Relaxed structures: SrMnRhAs2

In SrMnRhAs2, every Rh atom was replaced by Co, Ru or Ir. Each began in the structure of SrMnRhAs2, and the atoms and the lattice relaxed within its symmetry.

SrMnRhAs2 (F222), spin-polarized, relaxed in HSE06 (doubtful: it relaxed to a cell whose proportions differ from the given one's by over 8%):
{"group": "F222", "cell": {"a": 5.941, "b": 5.942, "c": 11.384}, "sites": [["As", "8g", 0, 0, 0.3699], ["Mn", "4d", 0.25, 0.25, 0.75], ["Rh", "4c", 0.25, 0.25, 0.25], ["Sr", "4a", 0, 0, 0]]}

SrMnIrAs2 (started in F222), spin-polarized, relaxed in r2SCAN:
{"group": "C222", "cell": {"a": 5.725, "b": 12.395, "c": 5.711}, "sites": [["As", "8l", 0.2496, 0.3839, 0.2497], ["Ir", "2a", 0, 0, 0], ["Ir", "2c", 0, 0.5, 0.5], ["Mn", "2b", 0, 0.5, 0], ["Mn", "2d", 0, 0, 0.5], ["Sr", "4k", 0.25, 0.25, 0.7504]]}
